Relaxed structures: ScCuO2

In ScCuO2, one Cu atom in 8 was replaced by Fe or Pt. All runs used one cell of 32 atoms, in which the atoms and the lattice relaxed.

ScCuO2 (P63/mmc), relaxed in HSE12s:
{"group": "P6_3/mmc", "cell": {"a": 3.214, "c": 11.346}, "sites": [["Cu", "2d", "1/3", "2/3", 0.75], ["O", "4f", "1/3", "2/3", 0.5888], ["Sc", "2a", 0, 0, 0]]}

Fe substituting for Cu in ScCuO2 (P63/mmc), 1 in 8, spin-polarized, relaxed in r2SCAN:
{"group": "P-6m2", "cell": {"a": 6.435, "c": 11.366}, "sites": [["Cu", "1f", "2/3", "1/3", 0.5], ["Cu", "3j", 0.5019, 0.0038, 0], ["Cu", "3k", 0.1658, 0.3316, 0.5], ["Fe", "1a", 0, 0, 0], ["O", "2g", 0, 0, 0.1607], ["O", "2i", "2/3", "1/3", 0.3399], ["O", "6n", 0.1665, 0.333, 0.3397], ["O", "6n", 0.5001, 0.0003, 0.1613], ["Sc", "2h", "1/3", "2/3", 0.2496], ["Sc", "6n", 0.3347, 0.1673, 0.2507]]}

Fe substituting for Cu in ScCuO2 (P63/mmc), 1 in 8, spin-polarized, relaxed in PBEsol:
{"group": "P-6m2", "cell": {"a": 6.407, "c": 11.292}, "sites": [["Cu", "1f", "2/3", "1/3", 0.5], ["Cu", "3j", 0.5007, 0.0015, 0], ["Cu", "3k", 0.1636, 0.3273, 0.5], ["Fe", "1a", 0, 0, 0], ["O", "2g", 0, 0, 0.1599], ["O", "2i", "2/3", "1/3", 0.3396], ["O", "6n", 0.0003, 0.5001, 0.1614], ["O", "6n", 0.1661, 0.3322, 0.3396], ["Sc", "2h", "1/3", "2/3", 0.25], ["Sc", "6n", 0.3348, 0.1674, 0.2503]]}

Fe substituting for Cu in ScCuO2 (P63/mmc), 1 in 8, spin-polarized, relaxed in r2SCAN+rVV10:
{"group": "P-6m2", "cell": {"a": 6.41, "c": 11.353}, "sites": [["Cu", "1f", "2/3", "1/3", 0.5], ["Cu", "3j", 0.5017, 0.0034, 0], ["Cu", "3k", 0.1658, 0.3315, 0.5], ["Fe", "1a", 0, 0, 0], ["O", "2g", 0, 0, 0.1606], ["O", "2i", "2/3", "1/3", 0.3401], ["O", "6n", 0.1665, 0.3329, 0.3399], ["O", "6n", 0.5001, 0.0002, 0.1611], ["Sc", "2h", "1/3", "2/3", 0.2496], ["Sc", "6n", 0.3347, 0.1673, 0.2507]]}

Pt substituting for Cu in ScCuO2 (P63/mmc), 1 in 8, spin-polarized, relaxed in r2SCAN:
{"group": "P-6m2", "cell": {"a": 6.414, "c": 11.47}, "sites": [["Cu", "1f", "2/3", "1/3", 0.5], ["Cu", "3j", 0.5012, 0.0024, 0], ["Cu", "3k", 0.1724, 0.3448, 0.5], ["O", "2g", 0, 0, 0.1734], ["O", "2i", "2/3", "1/3", 0.3415], ["O", "6n", 0.1689, 0.3377, 0.3411], ["O", "6n", 0.5007, 0.0015, 0.1604], ["Pt", "1a", 0, 0, 0], ["Sc", "2h", "1/3", "2/3", 0.2498], ["Sc", "6n", 0.3342, 0.1671, 0.2527]]}

Pt substituting for Cu in ScCuO2 (P63/mmc), 1 in 8, spin-polarized, relaxed in PBEsol:
{"group": "P-6m2", "cell": {"a": 6.385, "c": 11.401}, "sites": [["Cu", "1f", "2/3", "1/3", 0.5], ["Cu", "3j", 0.5009, 0.0019, 0], ["Cu", "3k", 0.173, 0.3461, 0.5], ["O", "2g", 0, 0, 0.1731], ["O", "2i", "2/3", "1/3", 0.3415], ["O", "6n", 0.1687, 0.3374, 0.341], ["O", "6n", 0.5007, 0.0014, 0.1605], ["Pt", "1a", 0, 0, 0], ["Sc", "2h", "1/3", "2/3", 0.2499], ["Sc", "6n", 0.3343, 0.1672, 0.2525]]}

Pt substituting for Cu in ScCuO2 (P63/mmc), 1 in 8, spin-polarized, relaxed in r2SCAN+rVV10:
{"group": "P-6m2", "cell": {"a": 6.388, "c": 11.458}, "sites": [["Cu", "1f", "2/3", "1/3", 0.5], ["Cu", "3j", 0.5013, 0.0026, 0], ["Cu", "3k", 0.1726, 0.3453, 0.5], ["O", "2g", 0, 0, 0.1732], ["O", "2i", "2/3", "1/3", 0.3417], ["O", "6n", 0.1689, 0.3378, 0.3412], ["O", "6n", 0.5008, 0.0016, 0.1602], ["Pt", "1a", 0, 0, 0], ["Sc", "2h", "1/3", "2/3", 0.2495], ["Sc", "6n", 0.3342, 0.1671, 0.2528]]}

Pt substituting for Cu in ScCuO2 (P63/mmc), 1 in 8, spin-polarized, relaxed in HSE06:
{"group": "P-6m2", "cell": {"a": 6.43, "c": 11.472}, "sites": [["Cu", "1f", "2/3", "1/3", 0.5], ["Cu", "3j", 0.5011, 0.0022, 0], ["Cu", "3k", 0.1696, 0.3393, 0.5], ["O", "2g", 0, 0, 0.173], ["O", "2i", "2/3", "1/3", 0.3405], ["O", "6n", 0.1684, 0.3369, 0.3402], ["O", "6n", 0.5005, 0.0011, 0.161], ["Pt", "1a", 0, 0, 0], ["Sc", "2h", "1/3", "2/3", 0.2505], ["Sc", "6n", 0.3343, 0.1672, 0.2523]]}

Pt substituting for Cu in ScCuO2 (P63/mmc), 1 in 8, spin-polarized, relaxed in HSE12s:
{"group": "P-6m2", "cell": {"a": 6.414, "c": 11.447}, "sites": [["Cu", "1f", "2/3", "1/3", 0.5], ["Cu", "3j", 0.5012, 0.0024, 0], ["Cu", "3k", 0.1692, 0.3384, 0.5], ["O", "2g", 0, 0, 0.173], ["O", "2i", "2/3", "1/3", 0.3404], ["O", "6n", 0.1684, 0.3368, 0.3402], ["O", "6n", 0.5005, 0.001, 0.1611], ["Pt", "1a", 0, 0, 0], ["Sc", "2h", "1/3", "2/3", 0.2505], ["Sc", "6n", 0.3343, 0.1672, 0.2523]]}
